Relaxed structures: Hf2Cu2GeSiSb2

In Hf2Cu2GeSiSb2, a fraction x of the Sb atoms was replaced by Bi. Every composition used one cell of 16 atoms with 4 of these sites, and the atoms and the lattice relaxed.

Hf2Cu2GeSiSb2 (P-4m2), relaxed in r2SCAN (our DFT code):
{"group": "P-4m2", "cell": {"a": 3.798, "c": 10.151}, "sites": [["Cu", "1a", 0, 0, 0], ["Cu", "1b", 0.5, 0.5, 0], ["Ge", "1c", 0.5, 0.5, 0.5], ["Hf", "2g", 0, 0.5, 0.7057], ["Sb", "2g", 0, 0.5, 0.1823], ["Si", "1d", 0, 0, 0.5]]}

Hf4Cu4Ge2Si2BiSb3 (Fmm2), relaxed in PBEsol (VASP):
{"group": "Fmm2", "cell": {"a": 7.639, "b": 7.642, "c": 19.732}, "sites": [["Bi", "4a", 0, 0, 0.3425], ["Cu", "8c", 0, 0.2442, 0.7478], ["Cu", "8d", 0.2442, 0, 0.7477], ["Ge", "8d", 0.2498, 0, 0.5011], ["Hf", "4a", 0, 0, 0.1055], ["Hf", "4a", 0, 0, 0.6062], ["Hf", "8b", 0.25, 0.25, 0.3969], ["Sb", "4a", 0, 0, 0.8435], ["Sb", "8b", 0.25, 0.25, 0.1565], ["Si", "8c", 0, 0.2499, 0.5011]]}

Hf2Cu2GeSiBiSb (I212121), relaxed in PBEsol (VASP):
{"group": "I2_12_12_1", "cell": {"a": 5.42, "b": 5.43, "c": 19.842}, "sites": [["Bi", "4c", 0, 0.25, 0.4068], ["Cu", "4b", 0.25, 0.0119, 0], ["Cu", "4b", 0.25, 0.4881, 0], ["Ge", "4a", 0.2494, 0, 0.25], ["Hf", "4c", 0, 0.25, 0.1461], ["Hf", "4c", 0, 0.25, 0.6469], ["Sb", "4c", 0, 0.25, 0.9057], ["Si", "4a", 0.2496, 0.5, 0.25]]}

Hf4Cu4Ge2Si2Bi3Sb (Fmm2), relaxed in PBEsol (VASP):
{"group": "Fmm2", "cell": {"a": 7.686, "b": 7.689, "c": 20.055}, "sites": [["Bi", "4a", 0, 0, 0.1562], ["Bi", "8b", 0.25, 0.25, 0.3439], ["Cu", "8c", 0, 0.2432, 0.7475], ["Cu", "8d", 0.2431, 0, 0.7476], ["Ge", "8c", 0, 0.2495, 0.0012], ["Hf", "4a", 0, 0, 0.4], ["Hf", "4a", 0, 0, 0.8989], ["Hf", "8b", 0.25, 0.25, 0.1037], ["Sb", "4a", 0, 0, 0.6546], ["Si", "8d", 0.2496, 0, 0.0012]]}

Hf2Cu2GeSiBi2 (P-4m2), relaxed in r2SCAN (our DFT code):
{"group": "P-4m2", "cell": {"a": 3.84, "c": 10.527}, "sites": [["Bi", "2g", 0, 0.5, 0.1864], ["Cu", "1a", 0, 0, 0], ["Cu", "1b", 0.5, 0.5, 0], ["Ge", "1c", 0.5, 0.5, 0.5], ["Hf", "2g", 0, 0.5, 0.6953], ["Si", "1d", 0, 0, 0.5]]}

Hf2Cu2GeSiBi2 (P-4m2), relaxed in PBEsol (VASP):
{"group": "P-4m2", "cell": {"a": 3.848, "c": 10.151}, "sites": [["Bi", "2g", 0, 0.5, 0.1893], ["Cu", "1a", 0, 0, 0], ["Cu", "1b", 0.5, 0.5, 0], ["Ge", "1c", 0.5, 0.5, 0.5], ["Hf", "2g", 0, 0.5, 0.7012], ["Si", "1d", 0, 0, 0.5]]}
